Crystal record: KLiMoO4 (Cm)

The starting structure is that of K2MoO4 (C2/m), with half of the K replaced by Li in one ordered arrangement.

How was it computed?
We optimised the atoms and lattice with plane-wave PBEsol in VASP, keeping the symmetry. We then ran the hybrid HSE06@PBE (GPAW) on the result. For comparison we relaxed it with the machine-learned potential MACE-MPA-0.

Computing times, on virtual CPUs of a shared server
Method | k-points | One run
PBEsol (VASP) | 5×5×4 | not given
r2SCAN (VASP) | 5×5×4 | not given
HSE06@PBE (GPAW) | 3×3×2 | 4.6 min on 4 CPUs
MACE-MPA-0 | n/a | under 1 s on 1 CPU
One run is the wall time to compute the 14-atom cell from scratch, at fixed geometry with those k-points, plus any analysis of its bands, orbitals and charges, which differs between methods.

A machine-learned potential finds that this structure, once disturbed, distorts and gains at least 62 meV per atom.

Where are the atoms?
data_KLiMoO4
_symmetry_space_group_name_H-M 'Cm'
_symmetry_Int_Tables_number 8
_cell_length_a 12.136
_cell_length_b 5.888
_cell_length_c 6.96
_cell_angle_alpha 90
_cell_angle_beta 109.17
_cell_angle_gamma 90
loop_
_atom_site_label
_atom_site_fract_x
_atom_site_fract_y
_atom_site_fract_z
Li1 0.3992 0 0.1429
Li2 0.9156 0 0.3618
O1 0.3699 0.2496 0.9573
O2 0.1358 0.2352 0.0433
O3 0.067 0 0.3521
O4 0.9245 0 0.6384
O5 0.6927 0 0.6582
O6 0.3188 0 0.3483
K1 0.4976 0 0.7521
K2 0.169 0 0.7337
Mo1 0.8402 0 0.8065
Mo2 0.164 0 0.2048

What is known of its stability?
At 0 K, MACE-MPA-0 finds it unstable, with imaginary vibration at the zone centre (down to 84i cm⁻¹).

What does the calculation predict?
Property | Method and value
Band gap (eV) | PBEsol gives 4.02, HSE06@PBE gives 5.83
Formation energy (eV/atom) | PBEsol gives −2.097
Volume per atom (Å³) | PBEsol gives 16.78, MACE-MPA-0 gives 18.28
Harmonic-mean electron mass (m_e) | PBEsol gives 2.622

In PBEsol the gap is nearly direct; the valence edge is mainly O p; the conduction edge is mainly Mo d and O p.